Relaxed structures: TiNi2In

The amount of Hf in TiNi2In was varied, by putting it in place of one Ti atom in cells of 32 and 16 atoms. In each cell the atoms and the lattice relaxed.

Hf substituting for Ti in TiNi2In (Fm-3m), 12.5% Hf, relaxed in r2SCAN (VASP):
{"group": "Fm-3m", "cell": {"a": 12.184}, "sites": [["Hf", "4b", 0, 0, 0.5], ["In", "8c", 0.25, 0.25, 0.25], ["In", "24e", 0, 0, 0.2484], ["Ni", "32f", 0.1256, 0.1256, 0.1256], ["Ni", "32f", 0.127, 0.127, 0.373], ["Ti", "4a", 0, 0, 0], ["Ti", "24d", 0, 0.25, 0.25]]}

Hf substituting for Ti in TiNi2In (Fm-3m), 12.5% Hf, relaxed in PBEsol (Quantum ESPRESSO):
{"group": "Fm-3m", "cell": {"a": 12.111}, "sites": [["Hf", "4b", 0, 0, 0.5], ["In", "8c", 0.25, 0.25, 0.25], ["In", "24e", 0, 0, 0.2483], ["Ni", "32f", 0.1256, 0.1256, 0.1256], ["Ni", "32f", 0.1271, 0.1271, 0.3729], ["Ti", "4a", 0, 0, 0], ["Ti", "24d", 0, 0.25, 0.25]]}

Hf substituting for Ti in TiNi2In (Fm-3m), 25% Hf, relaxed in r2SCAN (VASP):
{"group": "Pm-3m", "cell": {"a": 6.112}, "sites": [["Hf", "1b", 0.5, 0.5, 0.5], ["In", "1a", 0, 0, 0], ["In", "3c", 0, 0.5, 0.5], ["Ni", "8g", 0.2452, 0.2452, 0.2452], ["Ti", "3d", 0, 0, 0.5]]}

Hf substituting for Ti in TiNi2In (Fm-3m), 25% Hf, relaxed in PBEsol (Quantum ESPRESSO):
{"group": "Pm-3m", "cell": {"a": 6.075}, "sites": [["Hf", "1b", 0.5, 0.5, 0.5], ["In", "1a", 0, 0, 0], ["In", "3c", 0, 0.5, 0.5], ["Ni", "8g", 0.2449, 0.2449, 0.2449], ["Ti", "3d", 0, 0, 0.5]]}
